Ca4Cu4As2BiSb (Imm2)

This crystal was built from Ca2Cu2AsSb (P-6m2) by replacing 50% of the Sb by Bi in an ordered pattern.

The geometry is from r2SCAN (our DFT code, 500 eV cutoff) under symmetry constraints. Values from PBEsol (our DFT code), the machine-learned potential PET-OMat-S and the hybrid HSEsol (our DFT code) follow a separate relaxation.

Computing times, on virtual CPUs of a shared AMD EPYC server
Method | k-points | One run
r2SCAN (our DFT code) | 7×7×7 | 2.6 min on 2 CPUs
PBEsol (our DFT code) | 7×7×7 | 3.3 min on 1 CPU
SCAN+rVV10 (VASP) | 7×7×7 | not given
r2SCAN+SOC (our DFT code) | 7×7×7 | 2.4 min on 16 CPUs
HSE06 (our DFT code) | 7×7×7 | 1.7 min on 16 CPUs
HSEsol (our DFT code) | 7×7×7 | 96 s on 16 CPUs
PET-OMat-S | n/a | under 1 s on 1 CPU
One run is the wall time to compute the 12-atom cell from scratch, at fixed geometry with those k-points, plus any analysis of its bands, orbitals and charges, which differs between methods.

HSEsol is HSE06's screened hybrid on PBEsol in place of PBE. The density of states is a broadened average over interpolated bands, and can be 20% or more from the value at the Fermi level itself.

Property | Method and value
Formation energy (eV/atom) | r2SCAN gives −0.777, PBEsol gives −0.668, PET-OMat-S gives −0.641
Volume per atom (Å³) | r2SCAN gives 22.01, PBEsol gives 21.35, PET-OMat-S gives 22.35, HSEsol gives 21.53
Bulk modulus (GPa) | PBEsol gives 61
Density of states within 0.4 eV of E_F (states/eV per atom) | r2SCAN gives 0.23, PBEsol gives 0.24
Shear modulus (GPa) | PBEsol gives 37
Debye temperature from elasticity (K) | PBEsol gives 302

It has no band gap in r2SCAN.

At 0 K, r2SCAN finds no imaginary vibration at the zone centre, though PET-OMat-S finds a vibration that is very soft or unstable.

The crystal is orthorhombic (Imm2). Its primitive cell in extended XYZ format, in Å:
12
Lattice="-2.169 0 -3.7567 -6.5083 0 3.7576 4.3387 8.1035 -0.0004" pbc="T T T"
Ca -4.325 6.165 -0.008
Ca -0.015 6.18 0.009
Ca -4.325 1.938 -0.008
Ca -0.015 1.924 0.009
Cu 0 8.088 -2.505
Cu -6.508 0.015 1.253
Cu -4.29 4.052 2.477
Cu -2.217 4.052 -1.225
As 2.169 8.1 -1.252
As -4.339 0.003 2.505
Bi -0.009 4.052 -2.499
Sb -2.159 4.052 1.246